Relaxed structures: In3PAsSb

Films of In3PAsSb with (100) faces were cut to different thicknesses. Each has the bulk's composition, and bare surfaces. Indices refer to the conventional cell of the ordered crystal (Imm2). On the tetragonal axes of the simpler crystal in which P and As aren't told apart, (100) is of the type {100}. The in-plane lattice was held at the bulk's, and all atoms relaxed.

The (100) surface of In3PAsSb (Imm2), 8.7 Å film, relaxed in r2SCAN+rVV10:
24
Lattice="18.4306 0 0 0 4.3641 0 0 0 19.5418" pbc="T T F"
Sb 4.683 0 6.189
As 10.422 0 6.154
P 17.217 0 6.33
In 15.982 2.182 6.845
In 9.262 2.182 7.056
In 3.293 2.182 7.185
In 11.973 0 8.294
Sb 13.713 2.182 8.481
In 18.313 0 8.64
In 6.073 0 8.661
As 1.374 2.182 8.938
P 7.492 2.182 8.857
As 10.59 0 10.604
P 16.707 0 10.684
In 9.098 2.182 10.902
In 15.288 2.182 10.881
Sb 4.498 0 11.061
In 2.758 2.182 11.248
In 12.508 0 12.357
In 0.046 0 12.486
In 6.767 0 12.697
P 8.002 2.182 13.212
As 1.207 2.182 13.388
Sb 13.899 2.182 13.353
